Relaxed structures: InAlO3

One point defect at a time was put into InAlO3: O vacancy (2-fold site); Al vacancy; In-on-Al antisite. The perfect cell has 40 atoms. Its lattice was held, and the atoms relaxed.

A neutral In-on-Al antisite in InAlO3 (R32), 40-atom cell, relaxed in PBE (VASP):
{"group": "R3", "cell": {"a": 10.481, "c": 13.762}, "sites": [["Al", "3a", 0, 0, 0.1058], ["Al", "9b", 0.0058, 0.5037, 0.1012], ["Al", "9b", 0.167, 0.8328, 0.2296], ["In", "3a", 0, 0, 0.3916], ["In", "3a", 0, 0, 0.6058], ["In", "3a", 0, 0, 0.8862], ["In", "9b", 0.1667, 0.8317, 0.7243], ["In", "9b", 0.1692, 0.3388, 0.9408], ["O", "9b", 0.0026, 0.339, 0.1688], ["O", "9b", 0.0036, 0.8381, 0.1687], ["O", "9b", 0.0078, 0.1442, 0.0078], ["O", "9b", 0.0321, 0.6987, 0.3308], ["O", "9b", 0.0338, 0.1991, 0.3338], ["O", "9b", 0.1473, 0.6683, 0.4971], ["O", "9b", 0.1683, 0.6702, 0.1651], ["O", "9b", 0.1684, 0.4702, 0.3356]]}
